Relaxed structures: Co5Ni3Si2Ge2

In Co5Ni3Si2Ge2, every Ni atom was replaced by Ru or Pd. Each began in the structure of Co5Ni3Si2Ge2, and the atoms and the lattice relaxed within its symmetry.

Co5Ru3Si2Ge2 (Pmm2), held on the lattice of Co5Ni3Si2Ge2, relaxed in PBE:
{"group": "Pmm2", "cell": {"a": 3.947, "b": 4.987, "c": 6.868}, "sites": [["Co", "1b", 0, 0.5, 0.6775], ["Co", "1c", 0.5, 0, 0.8327], ["Co", "1d", 0.5, 0.5, 0.1568], ["Co", "2g", 0, 0.2533, 0.9869], ["Ge", "1b", 0, 0.5, 0.3278], ["Ge", "1c", 0.5, 0, 0.1479], ["Ru", "1a", 0, 0, 0.3317], ["Ru", "2h", 0.5, 0.2513, 0.5155], ["Si", "1a", 0, 0, 0.6828], ["Si", "1d", 0.5, 0.5, 0.8379]]}
